Magnetic moments of Ho3Cr6NiC2 (Ama2)

The starting structure is that of Lu3Ni7B2 (P63/mmc), with Lu replaced by Ho, the Ni on one of its sites replaced by Cr, and B replaced by C.

VASP relaxed the atoms and the lattice in PBE, with PBE PAW potentials (C, Cr_pv, Ni_pv, Ho_3), a 520 eV cutoff, Gaussian smearing of 0.1 eV and 6×6×2 k-points along the computed cell's own vectors. The spins are collinear and spin–orbit coupling is left out, so no moment has an orbital part. An atom's moment is the part within a sphere round it, so the atoms' moments needn't add up to the cell's. In a test, such moments on V to Ni lay typically 0.2 to 0.4 μB from measured ordered moments. In a test, a search of spin orders like the one below ended with antiparallel spins for three in four known antiferromagnets, and with parallel ones for seven in eight ferromagnets.

Computing times, on virtual CPUs of a shared Intel Xeon server
Method | k-points | Work | Runs | Total CPU time
PBE (VASP) | 6×6×2 | 1 cell of 24 atoms, relaxed | 15 | 27 h
A total includes any relaxation, mostly from another method's geometry, and further runs for band edges, spin states, other properties or references, whose cells and meshes can differ.

The 4f electrons of Ho are frozen in the core, as in Ho³⁺, so no computed moment includes theirs. By Hund's rules the free ion has 10 μB, from spin and orbit together, and a crystal's field can lower that. The PBE formation energy is against the pure elements, each relaxed by the same method, and has no fitted corrections. In a test on known compounds, such values lay typically 0.05 eV per atom from measured enthalpies, and over 0.18 in one case of ten.

The crystal is orthorhombic (Ama2). Its 24-atom cell in JSON:
{"lattice_angstrom": [[5.4106, 0.2356, 0.0], [-2.5012, 4.3323, 0.0], [0.0, 0.0, 14.514]], "species": ["C", "C", "C", "C", "Cr", "Cr", "Cr", "Cr", "Cr", "Cr", "Cr", "Cr", "Cr", "Cr", "Cr", "Cr", "Ni", "Ni", "Ho", "Ho", "Ho", "Ho", "Ho", "Ho"], "fractional": [[0.6272, 0.2851, 0.75], [0.3728, 0.6579, 0.25], [0.0316, 0.0301, 0.75], [0.9684, 0.9984, 0.25], [0.3278, 0.1682, 0.6519], [0.6722, 0.8404, 0.1519], [0.833, 0.1625, 0.6549], [0.8258, 0.657, 0.6565], [0.167, 0.3295, 0.1549], [0.1742, 0.8312, 0.1565], [0.6722, 0.8404, 0.3481], [0.167, 0.3295, 0.3451], [0.1742, 0.8312, 0.3435], [0.833, 0.1625, 0.8451], [0.8258, 0.657, 0.8435], [0.3278, 0.1682, 0.8481], [0.0, 0.0054, 0.5], [0.0, 0.0054, 0.0], [0.6758, 0.3445, 0.0336], [0.3242, 0.6687, 0.5336], [0.3242, 0.6687, 0.9664], [0.6758, 0.3445, 0.4664], [0.6692, 0.3414, 0.25], [0.3308, 0.6723, 0.75]]}

Spin moments in μB, without the 4f electrons of Ho, in the same order of atoms:
PBE: 0.00 0.00 0.00 0.00 1.74 1.74 1.71 −2.08 1.71 −2.08 −1.74 −1.71 2.08 −1.71 2.08 −1.74 0.00 0.00 0.00 0.00 −0.01 −0.01 0.00 0.00

Net spin moment of the 24-atom cell, without the 4f electrons of Ho: PBE gives 0.00 μB
Formation energy: PBE gives 0.061 eV/atom
Volume: PBE gives 14.53 Å³ per atom

In PBE the state given has antiparallel spins that cancel, and no gap or one of under 0.1 eV. Its spins started with sizes of 3 μB on Cr. The crystal was first relaxed from a start with parallel spins, and two other patterns of signs were then tried at that geometry. The lower lay 38 meV per atom of Cr below the first state, so it was relaxed in its turn and is the one given. The first had parallel spins, with a net moment of 11.38 μB for this cell. An order that wasn't tried may lie lower. The relaxation kept the symmetry of the atoms and their starting spins. Any distortions of under 0.02 Å were then averaged out. The crystal started in the space group P63/mmc and ended in Ama2. That change may belong to this one state at 0 K, and need not be seen in a sample.

As the formation energy is positive, the crystal is unstable against its elements in this method.